Relaxed structures: W3MoC4

In W3MoC4, every Mo atom was replaced by Ti, V or Nb. Each began in the structure of W3MoC4, and the atoms and the lattice relaxed within its symmetry.

W3MoC4 (Cmm2), relaxed in PBEsol (our DFT code):
{"group": "Cmm2", "cell": {"a": 5.644, "b": 5.792, "c": 5.02}, "sites": [["C", "4c", 0.25, 0.25, 0.8328], ["C", "4d", 0.2496, 0.5, 0.3337], ["Mo", "2a", 0, 0, 0.0004], ["W", "2b", 0, 0.5, 0.9993], ["W", "4e", 0, 0.2497, 0.5003]]}

W3MoC4 (Cmm2), relaxed in rVV10 (Quantum ESPRESSO):
{"group": "Cmm2", "cell": {"a": 5.722, "b": 5.876, "c": 5.092}, "sites": [["C", "4c", 0.25, 0.25, 0.8327], ["C", "4d", 0.2495, 0.5, 0.3339], ["Mo", "2a", 0, 0, 0.0004], ["W", "2b", 0, 0.5, 0.9991], ["W", "4e", 0, 0.2497, 0.5004]]}

W3MoC4 (Cmm2), relaxed in revTPSS (VASP):
{"group": "Cmm2", "cell": {"a": 5.665, "b": 5.792, "c": 5.022}, "sites": [["C", "4c", 0.25, 0.25, 0.8324], ["C", "4d", 0.2494, 0.5, 0.334], ["Mo", "2a", 0, 0, 0.0004], ["W", "2b", 0, 0.5, 0.9993], ["W", "4e", 0, 0.2499, 0.5004]]}

W3MoC4 (Cmm2), relaxed in mBEEF (VASP):
{"group": "Cmm2", "cell": {"a": 5.63, "b": 5.788, "c": 5.017}, "sites": [["C", "4c", 0.25, 0.25, 0.8324], ["C", "4d", 0.2494, 0.5, 0.3341], ["Mo", "2a", 0, 0, 0.0003], ["W", "2b", 0, 0.5, 0.9993], ["W", "4e", 0, 0.2498, 0.5004]]}

W3MoC4 (Cmm2), relaxed in HSE06 (our DFT code):
{"group": "Cmm2", "cell": {"a": 5.642, "b": 5.795, "c": 5.014}, "sites": [["C", "4c", 0.25, 0.25, 0.833], ["C", "4d", 0.2499, 0.5, 0.3338], ["Mo", "2a", 0, 0, 0.0003], ["W", "2b", 0, 0.5, 0.999], ["W", "4e", 0, 0.2497, 0.5002]]}

W3TiC4 (Cmm2), relaxed in r2SCAN (our DFT code):
{"group": "Cmm2", "cell": {"a": 5.624, "b": 5.853, "c": 5.079}, "sites": [["C", "4c", 0.25, 0.25, 0.8296], ["C", "4d", 0.2443, 0.5, 0.3362], ["Ti", "2a", 0, 0, 0.9997], ["W", "2b", 0, 0.5, 0.9978], ["W", "4e", 0, 0.2518, 0.5021]]}

W3TiC4 (Cmm2), relaxed in PBEsol (our DFT code):
{"group": "Cmm2", "cell": {"a": 5.609, "b": 5.815, "c": 5.047}, "sites": [["C", "4c", 0.25, 0.25, 0.8301], ["C", "4d", 0.2447, 0.5, 0.3358], ["Ti", "2a", 0, 0, 0.9998], ["W", "2b", 0, 0.5, 0.998], ["W", "4e", 0, 0.251, 0.5019]]}

W3TiC4 (Cmm2), relaxed in revTPSS (VASP):
{"group": "Cmm2", "cell": {"a": 5.634, "b": 5.817, "c": 5.048}, "sites": [["C", "4c", 0.25, 0.25, 0.8299], ["C", "4d", 0.2448, 0.5, 0.3358], ["Ti", "2a", 0, 0, 0.0005], ["W", "2b", 0, 0.5, 0.9976], ["W", "4e", 0, 0.2516, 0.5019]]}

W3TiC4 (Cmm2), relaxed in HSE06 (our DFT code):
{"group": "Cmm2", "cell": {"a": 5.598, "b": 5.825, "c": 5.06}, "sites": [["C", "4c", 0.25, 0.25, 0.83], ["C", "4d", 0.2442, 0.5, 0.3358], ["Ti", "2a", 0, 0, 0.0001], ["W", "2b", 0, 0.5, 0.9974], ["W", "4e", 0, 0.2524, 0.5021]]}

W3VC4 (Cmm2), relaxed in PBEsol (our DFT code):
{"group": "Cmm2", "cell": {"a": 5.577, "b": 5.747, "c": 4.987}, "sites": [["C", "4c", 0.25, 0.25, 0.836], ["C", "4d", 0.2495, 0, 0.3303], ["V", "2a", 0, 0, 0.9992], ["W", "2b", 0, 0.5, 0.9995], ["W", "4e", 0, 0.2491, 0.501]]}

W3VC4 (Cmm2), relaxed in revTPSS (VASP):
{"group": "Cmm2", "cell": {"a": 5.601, "b": 5.746, "c": 4.989}, "sites": [["C", "4c", 0.25, 0.25, 0.8359], ["C", "4d", 0.2495, 0, 0.3304], ["V", "2a", 0, 0, 0.9992], ["W", "2b", 0, 0.5, 0.9995], ["W", "4e", 0, 0.2494, 0.5011]]}

W3VC4 (Cmm2), relaxed in HSE06 (our DFT code):
{"group": "Cmm2", "cell": {"a": 5.572, "b": 5.747, "c": 4.988}, "sites": [["C", "4c", 0.25, 0.25, 0.8361], ["C", "4d", 0.2495, 0, 0.3303], ["V", "2a", 0, 0, 0.9994], ["W", "2b", 0, 0.5, 0.9993], ["W", "4e", 0, 0.2493, 0.5009]]}

W3NbC4 (Cmm2), relaxed in PBEsol (our DFT code):
{"group": "Cmm2", "cell": {"a": 5.671, "b": 5.857, "c": 5.067}, "sites": [["C", "4c", 0.25, 0.25, 0.8287], ["C", "4d", 0.2448, 0.5, 0.3378], ["Nb", "2a", 0, 0, 0.9992], ["W", "2b", 0, 0.5, 0.9995], ["W", "4e", 0, 0.2507, 0.5007]]}

W3NbC4 (Cmm2), relaxed in rVV10 (Quantum ESPRESSO):
{"group": "Cmm2", "cell": {"a": 5.75, "b": 5.941, "c": 5.143}, "sites": [["C", "4c", 0.25, 0.25, 0.8289], ["C", "4d", 0.2448, 0.5, 0.3376], ["Nb", "2a", 0, 0, 0.9992], ["W", "2b", 0, 0.5, 0.9996], ["W", "4e", 0, 0.2509, 0.5009]]}

W3NbC4 (Cmm2), relaxed in revTPSS (VASP):
{"group": "Cmm2", "cell": {"a": 5.701, "b": 5.866, "c": 5.074}, "sites": [["C", "4c", 0.25, 0.25, 0.8276], ["C", "4d", 0.244, 0.5, 0.3389], ["Nb", "2a", 0, 0, 0.9996], ["W", "2b", 0, 0.5, 0.9992], ["W", "4e", 0, 0.251, 0.5008]]}

W3NbC4 (Cmm2), relaxed in mBEEF (VASP):
{"group": "Cmm2", "cell": {"a": 5.656, "b": 5.856, "c": 5.064}, "sites": [["C", "4c", 0.25, 0.25, 0.8287], ["C", "4d", 0.2446, 0.5, 0.3379], ["Nb", "2a", 0, 0, 0.9989], ["W", "2b", 0, 0.5, 0.9996], ["W", "4e", 0, 0.251, 0.5009]]}

W3NbC4 (Cmm2), relaxed in HSE06 (our DFT code):
{"group": "Cmm2", "cell": {"a": 5.671, "b": 5.861, "c": 5.072}, "sites": [["C", "4c", 0.25, 0.25, 0.8287], ["C", "4d", 0.2444, 0.5, 0.3378], ["Nb", "2a", 0, 0, 0.9994], ["W", "2b", 0, 0.5, 0.9995], ["W", "4e", 0, 0.2515, 0.5007]]}
